Computed properties of Pb4HgS3Se2 (I4/mmm)

Pb4HgS3Se2 was derived from Pb4SnS3Se2 (I4/mmm; itself made from Pb4SnS5 by substitution) by replacing Sn by Hg.

How was it computed?
VASP relaxed the cell in r2SCAN, with PBE PAW potentials (S, Se, Hg, Pb_d), a 450 eV cutoff, Gaussian smearing of 0.02 eV. That geometry also served for the hybrid HSE06 (VASP). A copy was also relaxed with PBEsol (VASP).

Computing times, on virtual CPUs of a shared Intel Xeon server
Method | k-points | One run
r2SCAN (VASP) | 6×6×6 | 3.5 min on 4 CPUs
PBEsol (VASP) | 6×6×6 | 4.4 min on 1 CPU
TASK (VASP) | 6×6×6 | 4.8 min on 6 CPUs
rSCAN (VASP) | 6×6×6 | 2.6 min on 4 CPUs
HSE06 (VASP) | 3×3×3 | 3.9 min on 16 CPUs
One run is the wall time to compute the 10-atom cell from scratch, at fixed geometry with those k-points, plus any analysis of its bands, orbitals and charges, which differs between methods.

A machine-learned potential finds that this structure, once disturbed, distorts and gains at least 19 meV per atom. Spin-orbit coupling is left out of the properties listed below, though the crystal holds Hg and Pb. The formation energy's elemental references include the S8 molecule. Optical values are for the mean permittivity over polarisations, from direct transitions, broadened by 0.1 eV or more, and lack excitons, local fields and phonons. They have a k-mesh of their own (8×8×8), which can leave them a few per cent off. For HSE06 they come from the transitions of r2SCAN, all moved by the difference between the direct gaps, which can jump by a few tenths of an eV where that gap changes its k-point or its bands. The onset of absorption is not the band gap. In tests on known crystals, it was typically 23% too low in PBEsol and 8% too low in r2SCAN, but 9% too high with the hybrid HSE06.

Where are the atoms?
data_Pb4HgS3Se2
_symmetry_space_group_name_H-M 'I4/mmm'
_symmetry_Int_Tables_number 139
_cell_length_a 4.3
_cell_length_b 4.3
_cell_length_c 29.506
_cell_angle_alpha 90
_cell_angle_beta 90
_cell_angle_gamma 90
loop_
_atom_site_label
_atom_site_fract_x
_atom_site_fract_y
_atom_site_fract_z
S1 0 0 0.5
S2 0 0 0.297
Se1 0 0 0.0908
Hg1 0 0 0
Pb1 0 0 0.4071
Pb2 0 0 0.2022

What does the calculation predict?
Property | r2SCAN | HSE06 | PBEsol
Band gap (eV) | 0.03 | 0.30 | 0.00
Formation energy (eV/atom) | −0.536 | n/a | −0.423
Volume per atom (Å³) | 27.27 | n/a | 26.00
Onset of strong absorption (10 per μm), in eV | 1.58 | 1.70 | n/a
Reflectance at 589 nm (%) | 43.9 | 43.1 | 52.7

What is known of its stability?
At 0 K, PBEsol finds it unstable, with imaginary vibration at the zone centre (down to 48i cm⁻¹).